Hexagonal Ti3Pd3GeSi2 from first principles

Ti3Pd3GeSi2 was modelled from Ti3Co3GeSi2 (P-62m; itself made from TiCoSi by substitution) by replacing Co by Pd.

Method
Structure relaxed by LDA in the program GPAW. Relaxed separately: the machine-learned potential PET-OMat-S and AM05 (VASP).

Computing times, on virtual CPUs of a shared server
Method | k-points | One run
LDA (GPAW) | 7×7×9 | 2.3 min on 4 CPUs
AM05 (VASP) | 7×7×9 | not given
SCAN (VASP) | 7×7×9 | not given
PET-OMat-S | n/a | under 1 s on 1 CPU
One run is the wall time to compute the 9-atom cell from scratch, at fixed geometry with those k-points, plus any analysis of its bands, orbitals and charges, which differs between methods.

The density of states is a broadened average over interpolated bands, and can be 20% or more from the value at the Fermi level itself.

Structure
Hexagonal, P-62m (No. 189), with a = 6.361 Å, c = 3.710 Å
Si 2c (1/3, 2/3, 0)
Ti 3g (0, 0.4171, 1/2)
Pd 3f (0, 0.7377, 0)
Ge 1b (0, 0, 1/2)

Properties
Formation energy (eV/atom): LDA gives −0.838, PET-OMat-S gives −0.753, AM05 gives −0.844
Volume per atom (Å³): LDA gives 14.45, PET-OMat-S gives 15.36, AM05 gives 14.77
Bulk modulus (GPa): PET-OMat-S gives 155
Density of states at E_F (states/eV per atom): LDA gives 0.53, AM05 gives 0.54

It has no band gap in LDA, and the states at the Fermi level are mainly Ti d and Pd d.

Stability
At 0 K, PET-OMat-S finds no imaginary vibration in a supercell of 72 atoms.